Relaxed structures: K2PdBr3Cl

In K2PdBr3Cl, every K atom was replaced by Na, Rb or Cs. Each began in the structure of K2PdBr3Cl, and the atoms and the lattice relaxed within its symmetry.

K2PdBr3Cl (Amm2), relaxed in optB88-vdW (CP2K):
{"group": "Amm2", "cell": {"a": 4.194, "b": 9.98, "c": 10.633}, "sites": [["Br", "2a", 0, 0, 0.2312], ["Br", "4d", 0, 0.2494, 0.4989], ["Cl", "2a", 0, 0, 0.7749], ["K", "4e", 0.5, 0.2384, 0.7489], ["Pd", "2a", 0, 0, 0.9983]]}

Na2PdBr3Cl (Amm2), unstable to distortion according to a learned potential, relaxed in r2SCAN (VASP):
{"group": "Amm2", "cell": {"a": 3.83, "b": 9.292, "c": 10.566}, "sites": [["Br", "2a", 0, 0, 0.2296], ["Br", "4d", 0, 0.2366, 0.5016], ["Cl", "2a", 0, 0, 0.7789], ["Na", "4e", 0.5, 0.2371, 0.744], ["Pd", "2a", 0, 0, 0.0002]]}

Cs2PdBr3Cl (Amm2), relaxed in PBEsol (VASP):
{"group": "Amm2", "cell": {"a": 4.776, "b": 10.536, "c": 10.968}, "sites": [["Br", "2a", 0, 0, 0.2194], ["Br", "4d", 0, 0.2312, 0.9984], ["Cl", "2a", 0, 0, 0.788], ["Cs", "4e", 0.5, 0.2403, 0.7486], ["Pd", "2a", 0, 0, 0.9985]]}

Cs2PdBr3Cl (Amm2), relaxed in optB88-vdW (CP2K):
{"group": "Amm2", "cell": {"a": 4.858, "b": 10.477, "c": 11.079}, "sites": [["Br", "2a", 0, 0, 0.2234], ["Br", "4d", 0, 0.2394, 0.9985], ["Cl", "2a", 0, 0, 0.7847], ["Cs", "4e", 0.5, 0.2389, 0.7481], ["Pd", "2a", 0, 0, 0.9988]]}
